Trigonal TaCrMo4N6 from first principles

TaCrMo4N6 was derived from NbWMo4N6 (P3m1; itself made from MoN by substitution) by replacing W by Cr, then replacing Nb by Ta.

How was it computed?
Structure relaxed by PBE in the program VASP. Also run on that structure: PBEsol (GPAW). Relaxed separately: the machine-learned potential PET-OMat-S.

Computing times, on virtual CPUs of a shared server
Method | k-points | One run
PBE (VASP) | 13×13×2 | not given
PBEsol (GPAW) | 13×13×2 | 9 min on 8 CPUs
PET-OMat-S | n/a | under 1 s on 1 CPU
One run is the wall time to compute the 12-atom cell from scratch, at fixed geometry with those k-points, plus any analysis of its bands, orbitals and charges, which differs between methods.

A machine-learned potential finds that this structure, once disturbed, distorts and gains at least 7 meV per atom. The spins were started parallel, and another order may lie lower.

Where are the atoms?
The crystal is trigonal (P3m1). Its primitive cell in fractional coordinates:
a, b, c = 2.866, 2.866, 16.822 Å; α, β, γ = 90°, 90°, 120°
N 0.6667 0.3333 0.0883
N 0.3333 0.6667 0.2586
N 0.6667 0.3333 0.4064
N 0.3333 0.6667 0.5799
N 0.6667 0.3333 0.7499
N 0.3333 0.6667 0.9191
Ta 0 0 0.4926
Mo 0 0 0.0029
Mo 0 0 0.172
Mo 0 0 0.6663
Mo 0 0 0.8347
Cr 0 0 0.3294

What does the calculation predict?
Formation energy (eV/atom): PBE gives −0.501, PET-OMat-S gives −0.566
Spin moment per atom (μB): PBE gives 0.11, PBEsol gives 0.00
Volume per atom (Å³): PBE gives 9.97, PET-OMat-S gives 9.97
Bulk modulus (GPa): PET-OMat-S gives 317

It has no band gap in PBE, and the states at the Fermi level are mainly Mo d and Cr d. In Quantum ESPRESSO, PBE converged to another spin state.

What is known of its stability?
At 0 K, PET-OMat-S finds it unstable, with imaginary vibration in a supercell of 48 atoms (down to 120i cm⁻¹).